Computed properties of Rb2CaThTe4 (P2/m)

This crystal was built from Rb2CaThS4 (P2/m) by replacing S by Te.

The geometry is from r2SCAN (our DFT code, 500 eV cutoff) under symmetry constraints. Single-point runs followed with the hybrid HSE06 (our DFT code) and the hybrid DD-r2SCANH+SOC (our DFT code). Values from PBEsol (our DFT code) follow a separate relaxation.

Computing times, on virtual CPUs of a shared AMD EPYC server
Method | k-points | One run
r2SCAN (our DFT code) | 3×5×3 | 53 s on 1 CPU
PBEsol (our DFT code) | 3×5×3 | 30 s on 1 CPU
r2SCAN+rVV10 (our DFT code) | 3×5×3 | 30 s on 1 CPU
LMBJ (VASP) | 3×5×3 | not given
HSE06 (our DFT code) | 2×3×2 | 64 s on 1 CPU
DD-r2SCANH+SOC (our DFT code) | 2×3×2 | 2.1 min on 4 CPUs
One run is the wall time to compute the 8-atom cell from scratch, at fixed geometry with those k-points, plus any analysis of its bands, orbitals and charges, which differs between methods. One run of DD-r2SCANH+SOC (our DFT code) leaves out the run for its permittivity.

DD-r2SCANH is a dielectric-dependent global hybrid on r2SCAN, whose share of exact exchange is 1/ε∞. By the cell's electronic permittivity in r2SCAN, 1/ε∞ is 19.1%.

Property | Method and value
Band gap (eV) | r2SCAN gives 1.77, HSE06 gives 2.03, PBEsol gives 1.35, DD-r2SCANH+SOC gives 2.41
Formation energy (eV/atom) | r2SCAN gives −1.600, PBEsol gives −1.309
Volume per atom (Å³) | r2SCAN gives 39.70, PBEsol gives 38.00
Mean static permittivity | r2SCAN gives 10.7, PBEsol gives 11.7
Bulk modulus (GPa) | PBEsol gives 27
Harmonic-mean electron mass (m_e) | r2SCAN gives 0.716, PBEsol gives 0.629
Harmonic-mean hole mass (m_e) | r2SCAN gives 0.59, PBEsol gives 0.52

In r2SCAN the gap is direct; the valence edge is mainly Te p; the conduction edge is mainly Th d. LMBJ in the program VASP disagrees on the harmonic-mean electron mass, giving 1.339 m_e.

At 0 K, r2SCAN finds no imaginary vibration at the zone centre.

data_Rb2CaThTe4
_symmetry_space_group_name_H-M 'P2/m'
_symmetry_Int_Tables_number 10
_cell_length_a 8.011
_cell_length_b 4.674
_cell_length_c 8.897
_cell_angle_alpha 90
_cell_angle_beta 107.55
_cell_angle_gamma 90
loop_
_atom_site_label
_atom_site_fract_x
_atom_site_fract_y
_atom_site_fract_z
Te1 0.2428 0 0.7025
Te2 0.2711 0.5 0.2953
Ca1 0 0.5 0.5
Rb1 0 0 0
Rb2 0.5 0.5 0
Th1 0.5 0 0.5

Rb has 6 Te at 3.63 to 3.73 Å; Ca has 6 Te at 3.22 to 3.23 Å; Th has 6 Te at 3.12 to 3.18 Å.